Relaxed structures: Pd3Ag2Cu2

In Pd3Ag2Cu2, every Pd atom was replaced by Ni or Pt. Each began in the structure of Pd3Ag2Cu2, and the atoms and the lattice relaxed within its symmetry.

Pd3Ag2Cu2 (C2/m), relaxed in r2SCAN (our DFT code):
{"group": "C2/m", "cell": {"a": 8.694, "b": 4.012, "c": 5.895, "beta": 95.46}, "sites": [["Ag", "4i", 0.2069, 0.5, 0.1594], ["Cu", "4i", 0.1299, 0, 0.4253], ["Pd", "2a", 0, 0, 0], ["Pd", "4i", 0.0867, 0.5, 0.6967]]}

Pd3Ag2Cu2 (C2/m), relaxed in HSE06 (our DFT code):
{"group": "C2/m", "cell": {"a": 8.729, "b": 4.042, "c": 5.944, "beta": 95.76}, "sites": [["Ag", "4i", 0.2071, 0.5, 0.1581], ["Cu", "4i", 0.1304, 0, 0.4249], ["Pd", "2a", 0, 0, 0], ["Pd", "4i", 0.0863, 0.5, 0.6978]]}

Pd3Ag2Cu2 (C2/m), relaxed in LDA (SIESTA):
{"group": "C2/m", "cell": {"a": 8.545, "b": 3.925, "c": 5.789, "beta": 95.49}, "sites": [["Ag", "4i", 0.2079, 0.5, 0.1583], ["Cu", "4i", 0.1317, 0, 0.4265], ["Pd", "2a", 0, 0, 0], ["Pd", "4i", 0.0848, 0.5, 0.6983]]}

Ni3Ag2Cu2 (C2/m), spin-polarized, relaxed in PBEsol (our DFT code):
{"group": "C2/m", "cell": {"a": 8.215, "b": 3.699, "c": 5.774, "beta": 98.44}, "sites": [["Ag", "4i", 0.2115, 0.5, 0.1521], ["Cu", "4i", 0.134, 0, 0.4267], ["Ni", "2a", 0, 0, 0], ["Ni", "4i", 0.0697, 0.5, 0.6982]]}

Ni3Ag2Cu2 (C2/m), spin-polarized, relaxed in r2SCAN (our DFT code) (doubtful):
{"group": "C2/m", "cell": {"a": 8.327, "b": 3.724, "c": 5.778, "beta": 97.93}, "sites": [["Ag", "4i", 0.2115, 0.5, 0.1528], ["Cu", "4i", 0.1333, 0, 0.4272], ["Ni", "2a", 0, 0, 0], ["Ni", "4i", 0.069, 0.5, 0.6962]]}

Ni3Ag2Cu2 (C2/m), spin-polarized, relaxed in HSE06 (our DFT code) (doubtful):
{"group": "C2/m", "cell": {"a": 8.907, "b": 3.627, "c": 6.034, "beta": 98.68}, "sites": [["Ag", "4i", 0.2151, 0.5, 0.1559], ["Cu", "4i", 0.1329, 0, 0.433], ["Ni", "2a", 0, 0, 0], ["Ni", "4i", 0.0637, 0.5, 0.7055]]}

Pt3Ag2Cu2 (C2/m), relaxed in PBEsol (our DFT code):
{"group": "C2/m", "cell": {"a": 8.815, "b": 3.897, "c": 5.92, "beta": 95.39}, "sites": [["Ag", "4i", 0.2124, 0.5, 0.1576], ["Cu", "4i", 0.1346, 0, 0.425], ["Pt", "2a", 0, 0, 0], ["Pt", "4i", 0.0767, 0.5, 0.7007]]}

Pt3Ag2Cu2 (C2/m), relaxed in HSE06 (our DFT code):
{"group": "C2/m", "cell": {"a": 8.971, "b": 3.913, "c": 5.989, "beta": 95.63}, "sites": [["Ag", "4i", 0.2142, 0.5, 0.1573], ["Cu", "4i", 0.1351, 0, 0.4253], ["Pt", "2a", 0, 0, 0], ["Pt", "4i", 0.0724, 0.5, 0.7028]]}

Pt3Ag2Cu2 (C2/m), relaxed in LDA (SIESTA):
{"group": "C2/m", "cell": {"a": 8.753, "b": 3.888, "c": 5.819, "beta": 94.8}, "sites": [["Ag", "4i", 0.2117, 0.5, 0.1586], ["Cu", "4i", 0.1341, 0, 0.4255], ["Pt", "2a", 0, 0, 0], ["Pt", "4i", 0.0784, 0.5, 0.7002]]}

Ni3Ag2Cu2 (C2/m), held on the lattice of Pd3Ag2Cu2, spin-polarized, relaxed in PBEsol (our DFT code):
{"group": "C2/m", "cell": {"a": 8.624, "b": 3.952, "c": 5.888, "beta": 95.89}, "sites": [["Ag", "4i", 0.2112, 0.5, 0.1535], ["Cu", "4i", 0.1306, 0, 0.4244], ["Ni", "2a", 0, 0, 0], ["Ni", "4i", 0.0699, 0.5, 0.6938]]}

Ni3Ag2Cu2 (C2/m), held on the lattice of Pd3Ag2Cu2, spin-polarized, relaxed in r2SCAN (our DFT code) (doubtful):
{"group": "C2/m", "cell": {"a": 8.693, "b": 4.012, "c": 5.895, "beta": 95.46}, "sites": [["Ag", "4i", 0.2117, 0.5, 0.1553], ["Cu", "4i", 0.1292, 0, 0.4234], ["Ni", "2a", 0, 0, 0], ["Ni", "4i", 0.0694, 0.5, 0.6884]]}

Ni3Ag2Cu2 (C2/m), held on the lattice of Pd3Ag2Cu2, spin-polarized, relaxed in HSE06 (our DFT code) (doubtful):
{"group": "C2/m", "cell": {"a": 8.728, "b": 4.042, "c": 5.945, "beta": 95.78}, "sites": [["Ag", "4i", 0.2125, 0.5, 0.1562], ["Cu", "4i", 0.1323, 0, 0.4253], ["Ni", "2a", 0, 0, 0], ["Ni", "4i", 0.0732, 0.5, 0.7]]}
